ScTiN2 (P4mm)

ScTiN2 was derived from HfN (Fm-3m) by making a 3 + 3 superlattice of Hf and Ti (001) planes, then replacing Hf by Sc, then rearranging the Ti and Sc atoms into a pattern of space group P4mm.

How was it computed?
We optimised the atoms and lattice with plane-wave PBE in Quantum ESPRESSO, keeping the symmetry. For comparison we relaxed it with the machine-learned potential PET-OMat-S and PBEsol (VASP).

Computing times, on virtual CPUs of a shared server
Method | k-points | One run
PBE (Quantum ESPRESSO) | 11×11×3 | 4.5 min on 8 CPUs
PBEsol (VASP) | 11×11×3 | not given
LAK (VASP) | 11×11×3 | not given
PET-OMat-S | n/a | under 1 s on 1 CPU
One run is the wall time to compute the 12-atom cell from scratch, at fixed geometry with those k-points, plus any analysis of its bands, orbitals and charges, which differs between methods.

The density of states is a broadened average over interpolated bands, and can be 20% or more from the value at the Fermi level itself.

What does the calculation predict?
Formation energy (eV/atom): PBE gives −1.817, PET-OMat-S gives −1.855, PBEsol gives −2.000
Volume per atom (Å³): PBE gives 10.45, PET-OMat-S gives 10.51, PBEsol gives 10.18
Bulk modulus (GPa): PET-OMat-S gives 223
Density of states within 0.4 eV of E_F (states/eV per atom): PBE gives 0.29, PBEsol gives 0.28

It has no band gap in PBE, and the states at the Fermi level are mainly Ti d.

What is known of its stability?
At 0 K, PET-OMat-S finds no imaginary vibration in a supercell of 48 atoms.

Where are the atoms?
data_ScTiN2
_symmetry_space_group_name_H-M 'P4mm'
_symmetry_Int_Tables_number 99
_cell_length_a 3.095
_cell_length_b 3.095
_cell_length_c 13.094
_cell_angle_alpha 90
_cell_angle_beta 90
_cell_angle_gamma 90
loop_
_atom_site_label
_atom_site_fract_x
_atom_site_fract_y
_atom_site_fract_z
N1 0.5 0.5 0.9948
N2 0.5 0.5 0.33
N3 0.5 0.5 0.6529
N4 0 0 0.1604
N5 0 0 0.4868
N6 0 0 0.8319
Ti1 0 0 0.995
Ti2 0 0 0.3277
Sc1 0 0 0.655
Sc2 0.5 0.5 0.1618
Ti3 0.5 0.5 0.4887
Sc3 0.5 0.5 0.8282